Relaxed structures: BeMn3Te4

A uniaxial stress strained BeMn3Te4 along [110]. Positive strain is tensile. Indices refer to the conventional cell of the ordered crystal (P-4m2). On the cubic axes of the simpler crystal in which Be and Mn aren't told apart, [110] is of the type <100>. The atoms and the rest of the lattice relaxed, so that the only stress is the imposed one.

BeMn3Te4 (P-4m2), spin-polarized, relaxed in r2SCAN (VASP):
{"group": "P-4m2", "cell": {"a": 4.313, "c": 12.574}, "sites": [["Be", "1b", 0.5, 0.5, 0], ["Mn", "1c", 0.5, 0.5, 0.5], ["Mn", "2e", 0, 0, 0.2384], ["Te", "2g", 0, 0.5, 0.1053], ["Te", "2g", 0, 0.5, 0.6306]]}

BeMn3Te4 (P-4m2), spin-polarized, relaxed in PBEsol (VASP):
{"group": "P-4m2", "cell": {"a": 4.233, "c": 12.242}, "sites": [["Be", "1b", 0.5, 0.5, 0], ["Mn", "1c", 0.5, 0.5, 0.5], ["Mn", "2e", 0, 0, 0.2408], ["Te", "2g", 0, 0.5, 0.1076], ["Te", "2g", 0, 0.5, 0.6289]]}

BeMn3Te4 (P-4m2), +0.75% uniaxial strain along [110], spin-polarized, relaxed in r2SCAN (VASP):
{"group": "C222", "cell": {"a": 6.079, "b": 6.146, "c": 12.545}, "sites": [["Be", "2b", 0, 0.5, 0], ["Mn", "2c", 0, 0.5, 0.5], ["Mn", "4i", 0, 0, 0.2384], ["Te", "4k", 0.25, 0.25, 0.3694], ["Te", "4k", 0.25, 0.25, 0.8947]]}

BeMn3Te4 (P-4m2), +0.75% uniaxial strain along [110], spin-polarized, relaxed in PBEsol (VASP):
{"group": "C222", "cell": {"a": 5.968, "b": 6.031, "c": 12.206}, "sites": [["Be", "2b", 0, 0.5, 0], ["Mn", "2c", 0, 0.5, 0.5], ["Mn", "4i", 0, 0, 0.2409], ["Te", "4k", 0.25, 0.25, 0.3711], ["Te", "4k", 0.25, 0.25, 0.8924]]}

BeMn3Te4 (P-4m2), +1.5% uniaxial strain along [110], spin-polarized, relaxed in r2SCAN (VASP):
{"group": "C222", "cell": {"a": 6.059, "b": 6.192, "c": 12.515}, "sites": [["Be", "2b", 0, 0.5, 0], ["Mn", "2c", 0, 0.5, 0.5], ["Mn", "4i", 0, 0, 0.2384], ["Te", "4k", 0.25, 0.25, 0.3694], ["Te", "4k", 0.25, 0.25, 0.8947]]}

BeMn3Te4 (P-4m2), +1.5% uniaxial strain along [110], spin-polarized, relaxed in PBEsol (VASP):
{"group": "C222", "cell": {"a": 5.946, "b": 6.076, "c": 12.177}, "sites": [["Be", "2b", 0, 0.5, 0], ["Mn", "2c", 0, 0.5, 0.5], ["Mn", "4i", 0, 0, 0.2409], ["Te", "4k", 0.25, 0.25, 0.3711], ["Te", "4k", 0.25, 0.25, 0.8923]]}

BeMn3Te4 (P-4m2), +2.25% uniaxial strain along [110], spin-polarized, relaxed in r2SCAN (VASP):
{"group": "C222", "cell": {"a": 6.042, "b": 6.238, "c": 12.48}, "sites": [["Be", "2b", 0, 0.5, 0], ["Mn", "2c", 0, 0.5, 0.5], ["Mn", "4i", 0, 0, 0.2383], ["Te", "4k", 0.25, 0.25, 0.3694], ["Te", "4k", 0.25, 0.25, 0.8947]]}

BeMn3Te4 (P-4m2), +2.25% uniaxial strain along [110], spin-polarized, relaxed in PBEsol (VASP):
{"group": "C222", "cell": {"a": 5.926, "b": 6.121, "c": 12.144}, "sites": [["Be", "2b", 0, 0.5, 0], ["Mn", "2c", 0, 0.5, 0.5], ["Mn", "4i", 0, 0, 0.241], ["Te", "4k", 0.25, 0.25, 0.3712], ["Te", "4k", 0.25, 0.25, 0.8922]]}

BeMn3Te4 (P-4m2), +2.25% uniaxial strain along [110], other dimensions held, spin-polarized, relaxed in r2SCAN (VASP):
{"group": "C222", "cell": {"a": 6.1, "b": 6.238, "c": 12.572}, "sites": [["Be", "2b", 0, 0.5, 0], ["Mn", "2c", 0, 0.5, 0.5], ["Mn", "4i", 0, 0, 0.2381], ["Te", "4k", 0.25, 0.25, 0.3693], ["Te", "4k", 0.25, 0.25, 0.8947]]}

BeMn3Te4 (P-4m2), +2.25% uniaxial strain along [110], other dimensions held, spin-polarized, relaxed in PBEsol (VASP):
{"group": "C222", "cell": {"a": 5.986, "b": 6.121, "c": 12.242}, "sites": [["Be", "2b", 0, 0.5, 0], ["Mn", "2c", 0, 0.5, 0.5], ["Mn", "4i", 0, 0, 0.2409], ["Te", "4k", 0.25, 0.25, 0.3711], ["Te", "4k", 0.25, 0.25, 0.8922]]}
